Relaxed structures: WMoO5

In WMoO5, every W atom was replaced by Nb or Hf. Each began in the structure of WMoO5, and the atoms and the lattice relaxed within its symmetry.

NbMoO5 (I4mm), unstable to distortion according to a learned potential, relaxed in PBE (Quantum ESPRESSO):
{"group": "I4mm", "cell": {"a": 5.256, "c": 9.364}, "sites": [["Mo", "2a", 0, 0, 0.7992], ["Nb", "2a", 0, 0, 0.1993], ["O", "2a", 0, 0, 0.9957], ["O", "8c", 0.2466, 0.2466, 0.7515]]}

HfMoO5 (I4mm), unstable to distortion according to a learned potential, relaxed in PBE (Quantum ESPRESSO):
{"group": "I4mm", "cell": {"a": 5.297, "c": 9.661}, "sites": [["Hf", "2a", 0, 0, 0.1966], ["Mo", "2a", 0, 0, 0.8025], ["O", "2a", 0, 0, 0.9905], ["O", "8c", 0.2396, 0.2396, 0.7526]]}

HfMoO5 (I4mm), held on the lattice of WMoO5, relaxed in PBE (Quantum ESPRESSO):
{"group": "I4mm", "cell": {"a": 5.254, "c": 9.069}, "sites": [["Hf", "2a", 0, 0, 0.2072], ["Mo", "2a", 0, 0, 0.7997], ["O", "2a", 0, 0, 0.9951], ["O", "8c", 0.2386, 0.2386, 0.7495]]}
